Relaxed structures: CuInS2

In CuInS2, one In atom in 8 was replaced by Sc, Zn or Hg. All runs used one cell of 32 atoms, in which the atoms and the lattice relaxed.

Sc substituting for In in CuInS2 (I-42d), 1 in 8, relaxed in PBE (VASP):
{"group": "I-4", "cell": {"a": 7.877, "c": 22.451}, "sites": [["Cu", "4e", 0, 0, 0.2496], ["Cu", "4f", 0, 0.5, 0.5002], ["Cu", "8g", 0.2469, 0.7521, 0.624], ["In", "2a", 0, 0, 0], ["In", "2c", 0, 0.5, 0.25], ["In", "2d", 0, 0.5, 0.75], ["In", "8g", 0.2488, 0.7501, 0.8749], ["S", "8g", 0.0118, 0.739, 0.5615], ["S", "8g", 0.0137, 0.235, 0.3124], ["S", "8g", 0.015, 0.7356, 0.0626], ["S", "8g", 0.0164, 0.2359, 0.8128], ["Sc", "2b", 0, 0, 0.5]]}

Zn substituting for In in CuInS2 (I-42d), 1 in 8, relaxed in PBE (VASP):
{"group": "I-4", "cell": {"a": 7.828, "c": 22.422}, "sites": [["Cu", "4e", 0, 0, 0.2486], ["Cu", "4f", 0, 0.5, 0.5015], ["Cu", "8g", 0.2446, 0.7504, 0.6234], ["In", "2a", 0, 0, 0], ["In", "2c", 0, 0.5, 0.25], ["In", "2d", 0, 0.5, 0.75], ["In", "8g", 0.2422, 0.2474, 0.6223], ["S", "8g", 0.0134, 0.2364, 0.8139], ["S", "8g", 0.0148, 0.7343, 0.0627], ["S", "8g", 0.0156, 0.2338, 0.3124], ["S", "8g", 0.0165, 0.7466, 0.5585], ["Zn", "2b", 0, 0, 0.5]]}

Hg substituting for In in CuInS2 (I-42d), 1 in 8, relaxed in PBE (VASP):
{"group": "I-4", "cell": {"a": 7.875, "c": 22.557}, "sites": [["Cu", "4e", 0, 0, 0.2519], ["Cu", "4f", 0, 0.5, 0.5014], ["Cu", "8g", 0.2464, 0.2498, 0.8743], ["Hg", "2b", 0, 0, 0.5], ["In", "2a", 0, 0, 0], ["In", "2c", 0, 0.5, 0.25], ["In", "2d", 0, 0.5, 0.75], ["In", "8g", 0.2456, 0.2516, 0.6239], ["S", "8g", 0.0131, 0.2325, 0.8111], ["S", "8g", 0.014, 0.735, 0.0626], ["S", "8g", 0.0148, 0.2367, 0.3134], ["S", "8g", 0.0186, 0.7296, 0.5641]]}
